CsSbNb2O7 (P4/mmm)

CsSbNb2O7 was built from CsLaNb2O7 (P4/mmm) by replacing La by Bi, then replacing Bi by Sb.

How was it computed?
Structure relaxed by PBEsol in the program Quantum ESPRESSO. Also run on that structure: the hybrid HSE06@PBE (GPAW). Relaxed separately: the machine-learned potential MACE-MPA-0.

Computing times, on virtual CPUs of a shared server
Method | k-points | One run
PBEsol (Quantum ESPRESSO) | 8×8×3 | 2.9 min on 8 CPUs
HSE06@PBE (GPAW) | 4×4×2 | not given
MACE-MPA-0 | n/a | under 1 s on 1 CPU
One run is the wall time to compute the 11-atom cell from scratch, at fixed geometry with those k-points, plus any analysis of its bands, orbitals and charges, which differs between methods.

A machine-learned potential finds that this structure, once disturbed, distorts and gains at least 171 meV per atom.

Where are the atoms?
The crystal is tetragonal (P4/mmm). Its primitive cell in JSON:
{"lattice_angstrom": [[0.0, 3.8611, 0.0], [0.0, 0.0, 3.8611], [11.2381, 0.0, 0.0]], "species": ["O", "O", "O", "O", "O", "O", "O", "Nb", "Nb", "Cs", "Sb"], "fractional": [[0.5, 0.5, 0.6436], [0.0, 0.5, 0.1598], [0.5, 0.0, 0.1598], [0.0, 0.5, 0.8402], [0.5, 0.0, 0.8402], [0.5, 0.5, 0.3564], [0.5, 0.5, 0.0], [0.5, 0.5, 0.198], [0.5, 0.5, 0.802], [0.0, 0.0, 0.5], [0.0, 0.0, 0.0]]}

What does the calculation predict?
Band gap (eV): PBEsol gives 1.49, HSE06@PBE gives 3.32
Formation energy (eV/atom): PBEsol gives −2.204, MACE-MPA-0 gives −2.221
Volume per atom (Å³): PBEsol gives 15.23, MACE-MPA-0 gives 16.22

In PBEsol the gap is indirect; the valence edge is mainly O p; the conduction edge is mainly Nb d.

What is known of its stability?
At 0 K, MACE-MPA-0 finds it unstable, with imaginary vibration at the zone centre (down to 241i cm⁻¹).